Computed properties of LiCuS (P-42m)

This crystal was built from LiCuS (F-43m; itself made from Li2S by substitution) by rearranging the Li and Cu atoms into a pattern of space group P-42m.

PBEsol: plane-wave DFT (ABINIT), gave the structure
PBE0: hybrid DFT (our DFT code), at the PBEsol geometry
PET-OMat-S: machine-learned potential, relaxed for itself

Computing times, on virtual CPUs of a shared Intel Xeon (Granite Rapids) server
Method | k-points | One run
PBEsol (ABINIT) | 5×5×5 | not given
r2SCAN (our DFT code) | 5×5×5 | 42 s on 1 CPU
PBE0 (our DFT code) | 3×3×3 | 2.1 min on 2 CPUs
PET-OMat-S | n/a | under 1 s on 1 CPU
One run is the wall time to compute the 12-atom cell from scratch, at fixed geometry with those k-points, plus any analysis of its bands, orbitals and charges, which differs between methods.

The formation energy's elemental references include the S8 molecule.

Band gap (eV): PBEsol gives 0.69, PBE0 gives 2.81
Formation energy (eV/atom): PBEsol gives −0.734, PET-OMat-S gives −0.718
Volume per atom (Å³): PBEsol gives 13.88, PET-OMat-S gives 14.39
Bulk modulus (GPa): PET-OMat-S gives 70

In PBEsol the gap is direct in this ordered cell; the valence edge is mainly S p and Cu d; the conduction edge is mainly Cu s and S s.

At 0 K, PBEsol in our DFT code finds no imaginary vibration at the zone centre. In PBEsol another ordering, of space group F-43m, lies 19 meV/atom lower.

The crystal is tetragonal (P-42m). Its primitive cell in JSON:
{"lattice_angstrom": [[5.4821, 0.0, 0.0], [0.0, -5.4821, 0.0], [0.0, 0.0, -5.5404]], "species": ["Li", "Li", "Li", "Li", "Cu", "Cu", "Cu", "Cu", "S", "S", "S", "S"], "fractional": [[0.25, 0.75, 0.75], [0.25, 0.25, 0.25], [0.75, 0.75, 0.25], [0.75, 0.25, 0.25], [0.75, 0.25, 0.75], [0.75, 0.75, 0.75], [0.25, 0.25, 0.75], [0.25, 0.75, 0.25], [0.0026, 0.9974, 0.9973], [0.0026, 0.5026, 0.5027], [0.4974, 0.9974, 0.5027], [0.4974, 0.5026, 0.9973]]}